Relaxed structures: IrAl5Cu

Biaxial strain was applied to IrAl5Cu in the (0001) plane. Positive strain is tensile. Indices refer to the conventional cell of the ordered crystal (P-6m2). The atoms and the rest of the lattice relaxed, so that the only stress is the imposed one.

IrAl5Cu (P-6m2), +1.5% biaxial strain in the (0001) plane, relaxed in PBE (VASP):
{"group": "P-6m2", "cell": {"a": 2.921, "c": 29.356}, "sites": [["Al", "1d", "1/3", "2/3", 0.5], ["Al", "1e", "2/3", "1/3", 0], ["Al", "2h", "1/3", "2/3", 0.0777], ["Al", "2h", "1/3", "2/3", 0.2121], ["Al", "2h", "1/3", "2/3", 0.3663], ["Al", "2i", "2/3", "1/3", 0.2894], ["Cu", "2i", "2/3", "1/3", 0.1451], ["Ir", "2i", "2/3", "1/3", 0.433]]}

IrAl5Cu (P-6m2), +3% biaxial strain in the (0001) plane, relaxed in PBE (VASP):
{"group": "P-6m2", "cell": {"a": 2.964, "c": 28.9}, "sites": [["Al", "1d", "1/3", "2/3", 0.5], ["Al", "1e", "2/3", "1/3", 0], ["Al", "2h", "1/3", "2/3", 0.0775], ["Al", "2h", "1/3", "2/3", 0.2117], ["Al", "2h", "1/3", "2/3", 0.3665], ["Al", "2i", "2/3", "1/3", 0.2891], ["Cu", "2i", "2/3", "1/3", 0.1448], ["Ir", "2i", "2/3", "1/3", 0.433]]}

IrAl5Cu (P-6m2), +4.5% biaxial strain in the (0001) plane, relaxed in PBE (VASP):
{"group": "P-6m2", "cell": {"a": 3.007, "c": 28.602}, "sites": [["Al", "1d", "1/3", "2/3", 0.5], ["Al", "1e", "2/3", "1/3", 0], ["Al", "2h", "1/3", "2/3", 0.0777], ["Al", "2h", "1/3", "2/3", 0.2114], ["Al", "2h", "1/3", "2/3", 0.3668], ["Al", "2i", "2/3", "1/3", 0.2889], ["Cu", "2i", "2/3", "1/3", 0.1446], ["Ir", "2i", "2/3", "1/3", 0.433]]}

IrAl5Cu (P-6m2), +4.5% biaxial strain in the (0001) plane, other dimensions held, relaxed in PBE (VASP):
{"group": "P-6m2", "cell": {"a": 3.007, "c": 29.769}, "sites": [["Al", "1d", "1/3", "2/3", 0.5], ["Al", "1e", "2/3", "1/3", 0], ["Al", "2h", "1/3", "2/3", 0.0792], ["Al", "2h", "1/3", "2/3", 0.2136], ["Al", "2h", "1/3", "2/3", 0.3698], ["Al", "2i", "2/3", "1/3", 0.2918], ["Cu", "2i", "2/3", "1/3", 0.1468], ["Ir", "2i", "2/3", "1/3", 0.4346]]}
